Computed properties of H2FeSeO5 (C2/c)

H2FeSeO5 was built from H2CoSeO5 (C2/c) by replacing Co by Fe.

Method
We optimised the atoms and lattice with plane-wave PBE in GPAW, keeping the symmetry. We then ran the hybrid HSE06 (VASP) and RPBE+U (VASP; U = 4 eV on Fe d, U = 3.32 eV on Co d, U = 6.2 eV on Ni d) on the result.

Computing times, on virtual CPUs of a shared server
Method | k-points | One run
PBE (GPAW) | 5×5×3 | 3.9 min on 8 CPUs
RPBE+U (VASP) | 5×5×3 | not given
HSE06 (VASP) | 3×3×2 | not given
One run is the wall time to compute the 18-atom cell from scratch, at fixed geometry with those k-points, plus any analysis of its bands, orbitals and charges, which differs between methods.

Bulk H2FeSeO5 was computed with parallel spins. At its relaxed geometry under PBE, one antiparallel start ends within 15 meV per magnetic atom, so the true order is left open.

Structure
data_H2FeSeO5
_symmetry_space_group_name_H-M 'C2/c'
_symmetry_Int_Tables_number 15
_cell_length_a 7.101
_cell_length_b 8.229
_cell_length_c 7.819
_cell_angle_alpha 90
_cell_angle_beta 114.81
_cell_angle_gamma 90
loop_
_atom_site_label
_atom_site_fract_x
_atom_site_fract_y
_atom_site_fract_z
H1 0.0832 0.0442 0.7049
O1 0 0.1164 0.75
O2 0.0176 0.307 0.0771
O3 0.2838 0.0417 0.1553
Fe1 0.25 0.25 0
Se1 0 0.421 0.25

Fe has 6 O at 2.04 to 2.30 Å; Se has 4 O at 1.69 to 1.71 Å.

Properties
Band gap (eV): PBE gives 0.14, HSE06 gives 2.11, RPBE+U gives 1.65
Formation energy (eV/atom): PBE gives −0.834
Spin moment per atom (μB): PBE gives 0.44, HSE06 gives 0.44, RPBE+U gives 0.44
Volume per atom (Å³): PBE gives 11.52

The PBE gap is so narrow that the bands may be crossed or inverted. Local-orbital PBE in the program SIESTA has no result, as its relaxation didn't settle in 14 steps.

Stability
At 0 K, the machine-learned potential MACE-MPA-0 finds no imaginary vibration in a supercell of 72 atoms.